Relaxed structures: MgAgN

Films of MgAgN with (010) faces were cut to different thicknesses. Each has the bulk's composition, and bare surfaces. Indices refer to the conventional cell of the ordered crystal (Pnma). The in-plane lattice was held at the bulk's, and all atoms relaxed.

MgAgN (Pnma), relaxed in RPBE (SIESTA):
{"group": "Pnma", "cell": {"a": 7.653, "b": 3.768, "c": 5.902}, "sites": [["Ag", "4c", 0.0885, 0.25, 0.625], ["Mg", "4c", 0.1357, 0.25, 0.097], ["N", "4c", 0.1541, 0.75, 0.8659]]}

The (010) surface of MgAgN (Pnma), 3.6 Å film, relaxed in RPBE (SIESTA):
12
Lattice="5.9025 0 0 0 7.6534 0 0 0 14.7841" pbc="T T F"
Ag 0.262 3.666 5.982
Ag 2.69 7.493 5.982
N 4.584 0.811 7.026
N 4.27 4.638 7.026
Mg 3.579 2.621 7.082
Mg 5.275 6.448 7.082
Mg 0.628 1.206 7.703
Mg 2.323 5.032 7.703
N 1.633 3.016 7.758
N 1.318 6.843 7.758
Ag 3.213 0.161 8.802
Ag 5.641 3.987 8.802

The (010) surface of MgAgN (Pnma), 5.4 Å film, relaxed in RPBE (SIESTA):
18
Lattice="5.9025 0 0 0 7.6534 0 0 0 16.5682" pbc="T T F"
Ag 0.777 2.798 6.161
Ag 2.174 6.625 6.161
N 4.976 1.248 6.515
N 3.878 5.075 6.515
Mg 3.739 2.955 6.568
Mg 5.115 6.782 6.568
Ag 3.243 0.665 8.284
Mg 0.365 1.151 8.284
N 2.127 2.801 8.284
Ag 5.611 4.492 8.284
Mg 2.586 4.977 8.284
N 0.824 6.628 8.284
Mg 3.739 2.955 10
Mg 5.115 6.782 10
N 4.976 1.248 10.053
N 3.878 5.075 10.053
Ag 0.777 2.798 10.407
Ag 2.174 6.625 10.407

The (010) surface of MgAgN (Pnma), 7.1 Å film, relaxed in RPBE (SIESTA):
24
Lattice="5.9025 0 0 0 7.6534 0 0 0 18.3522" pbc="T T F"
Ag 0.71 2.925 6.197
Ag 2.241 6.752 6.197
Mg 3.684 2.917 6.449
Mg 5.17 6.744 6.449
N 5.023 1.23 6.467
N 3.831 5.057 6.467
N 2.113 2.69 8.124
N 0.839 6.517 8.124
Ag 3.581 0.719 8.215
Mg 0.548 1.049 8.21
Ag 5.273 4.546 8.215
Mg 2.403 4.876 8.21
Mg 3.5 2.777 10.142
Ag 0.63 3.107 10.137
Mg 5.354 6.604 10.142
Ag 2.321 6.934 10.137
N 5.064 1.136 10.228
N 3.79 4.963 10.228
Mg 0.732 0.91 11.903
N 2.072 2.596 11.885
Mg 2.219 4.736 11.903
N 0.88 6.423 11.885
Ag 3.661 0.902 12.155
Ag 5.192 4.729 12.155
